Orthorhombic AgPtGa8 from first principles

This crystal was built from PtSn4 (Ccce) by replacing Sn by Ga, then replacing 50% of the Pt by Ag in an ordered pattern.

How was it computed?
GPAW relaxed the cell in PBEsol, with GPAW's PBE PAW data sets, plane waves to 500 eV, Gaussian smearing of 0.1 eV. A copy was also relaxed with the machine-learned potential PET-OMat-S.

Computing times, on virtual CPUs of a shared Intel Xeon server
Method | k-points | One run
PBEsol (GPAW) | 7×7×6 | 3.2 min on 2 CPUs
r2SCAN (GPAW) | 7×7×6 | 2.8 min on 8 CPUs
PET-OMat-S | n/a | under 1 s on 1 CPU
One run is the wall time to compute the 10-atom cell from scratch, at fixed geometry with those k-points, plus any analysis of its bands, orbitals and charges, which differs between methods.

A machine-learned potential finds that this structure, once disturbed, distorts and gains at least 11 meV per atom. The density of states is a broadened average over interpolated bands, and can be 20% or more from the value at the Fermi level itself.

Where are the atoms?
data_AgPtGa8
_symmetry_space_group_name_H-M 'C222'
_symmetry_Int_Tables_number 21
_cell_length_a 5.484
_cell_length_b 11.667
_cell_length_c 5.571
_cell_angle_alpha 90
_cell_angle_beta 90
_cell_angle_gamma 90
loop_
_atom_site_label
_atom_site_fract_x
_atom_site_fract_y
_atom_site_fract_z
Ga1 0.1787 0.1433 0.1883
Ga2 0.3126 0.1423 0.681
Ag1 0 0.5 0
Pt1 0 0 0.5

What is known of its stability?
At 0 K, PET-OMat-S finds almost no stiffness against one strain. r2SCAN in the program GPAW relaxes the crystal into a higher symmetry, or very nearly so.

What does the calculation predict?
Formation energy (eV/atom): PBEsol gives −0.152, PET-OMat-S gives −0.131
Volume per atom (Å³): PBEsol gives 17.82, PET-OMat-S gives 18.91
Density of states within 0.4 eV of E_F (states/eV per atom): PBEsol gives 0.36

It has no band gap in PBEsol, and the states at the Fermi level are mainly Ga p and Ga s.